Relaxed structures: CdVF6

In CdVF6, the spins of the V atoms were started parallel, alternating in sign from one plane of V to the next, or absent. The atoms, the lattice and the sizes of the moments relaxed in each state.

CdVF6 (Fm-3m), spins ferromagnetic, unstable to distortion according to a learned potential, relaxed in PBEsol (our DFT code):
{"group": "Fm-3m", "cell": {"a": 8.098}, "sites": [["Cd", "4a", 0, 0, 0], ["F", "24e", 0, 0, 0.2727], ["V", "4b", 0, 0, 0.5]]}

CdVF6 (Fm-3m), spins ferromagnetic, unstable to distortion according to a learned potential, relaxed in WC (GPAW):
{"group": "Fm-3m", "cell": {"a": 8.093}, "sites": [["Cd", "4a", 0, 0, 0], ["F", "24e", 0, 0, 0.2718], ["V", "4b", 0, 0, 0.5]]}

CdVF6 (started in Fm-3m), spins alternating (001) planes, relaxed in PBEsol (our DFT code):
{"group": "I4/mmm", "cell": {"a": 5.725, "c": 8.103}, "sites": [["Cd", "2a", 0, 0, 0], ["F", "4e", 0, 0, 0.2732], ["F", "8h", 0.2276, 0.2276, 0.5], ["V", "2b", 0, 0, 0.5]]}

CdVF6 (started in Fm-3m), spins alternating (111) planes, relaxed in PBEsol (our DFT code):
{"group": "R-3m", "cell": {"a": 5.723, "c": 14.047}, "sites": [["Cd", "3a", 0, 0, 0], ["F", "18h", 0.0301, 0.5151, 0.2424], ["V", "3b", 0, 0, 0.5]]}

CdVF6 (Fm-3m), no spin, relaxed in PBEsol (our DFT code):
{"group": "Fm-3m", "cell": {"a": 8.097}, "sites": [["Cd", "4a", 0, 0, 0], ["F", "24e", 0, 0, 0.2727], ["V", "4b", 0, 0, 0.5]]}

CdVF6 (Fm-3m), no spin, relaxed in WC (GPAW):
{"group": "Fm-3m", "cell": {"a": 8.091}, "sites": [["Cd", "4a", 0, 0, 0], ["F", "24e", 0, 0, 0.2718], ["V", "4b", 0, 0, 0.5]]}
